Relaxed structures: Y3Sc2In2N7

In Y3Sc2In2N7, every Y atom was replaced by Al, Ga or La. Each began in the structure of Y3Sc2In2N7, and the atoms and the lattice relaxed within its symmetry.

Al3Sc2In2N7 (I4/mmm), unstable to distortion according to a learned potential, relaxed in PBEsol (VASP):
{"group": "I4/mmm", "cell": {"a": 3.124, "c": 30.275}, "sites": [["Al", "2b", 0, 0, 0.5], ["Al", "4e", 0, 0, 0.2175], ["In", "4e", 0, 0, 0.0728], ["N", "2a", 0, 0, 0], ["N", "4e", 0, 0, 0.1516], ["N", "4e", 0, 0, 0.2809], ["N", "4e", 0, 0, 0.43], ["Sc", "4e", 0, 0, 0.3506]]}

Ga3Sc2In2N7 (I4/mmm), unstable to distortion according to a learned potential, relaxed in PBEsol (VASP):
{"group": "I4/mmm", "cell": {"a": 3.176, "c": 30.474}, "sites": [["Ga", "2b", 0, 0, 0.5], ["Ga", "4e", 0, 0, 0.2168], ["In", "4e", 0, 0, 0.0724], ["N", "2a", 0, 0, 0], ["N", "4e", 0, 0, 0.1494], ["N", "4e", 0, 0, 0.2815], ["N", "4e", 0, 0, 0.4287], ["Sc", "4e", 0, 0, 0.351]]}

La3Sc2In2N7 (I4/mmm), unstable to distortion according to a learned potential, relaxed in PBEsol (VASP):
{"group": "I4/mmm", "cell": {"a": 3.474, "c": 34.416}, "sites": [["In", "4e", 0, 0, 0.0721], ["La", "2b", 0, 0, 0.5], ["La", "4e", 0, 0, 0.2058], ["N", "2a", 0, 0, 0], ["N", "4e", 0, 0, 0.1366], ["N", "4e", 0, 0, 0.3016], ["N", "4e", 0, 0, 0.4271], ["Sc", "4e", 0, 0, 0.3641]]}

La3Sc2In2N7 (I4/mmm), held on the lattice of Y3Sc2In2N7, relaxed in r2SCAN (VASP):
{"group": "I4/mmm", "cell": {"a": 3.362, "c": 32.912}, "sites": [["In", "4e", 0, 0, 0.0728], ["La", "2b", 0, 0, 0.5], ["La", "4e", 0, 0, 0.2111], ["N", "2a", 0, 0, 0], ["N", "4e", 0, 0, 0.1387], ["N", "4e", 0, 0, 0.2981], ["N", "4e", 0, 0, 0.4266], ["Sc", "4e", 0, 0, 0.3618]]}

La3Sc2In2N7 (I4/mmm), held on the lattice of Y3Sc2In2N7, relaxed in PBEsol (VASP):
{"group": "I4/mmm", "cell": {"a": 3.339, "c": 32.712}, "sites": [["In", "4e", 0, 0, 0.0732], ["La", "2b", 0, 0, 0.5], ["La", "4e", 0, 0, 0.2118], ["N", "2a", 0, 0, 0], ["N", "4e", 0, 0, 0.1392], ["N", "4e", 0, 0, 0.2982], ["N", "4e", 0, 0, 0.4267], ["Sc", "4e", 0, 0, 0.3613]]}
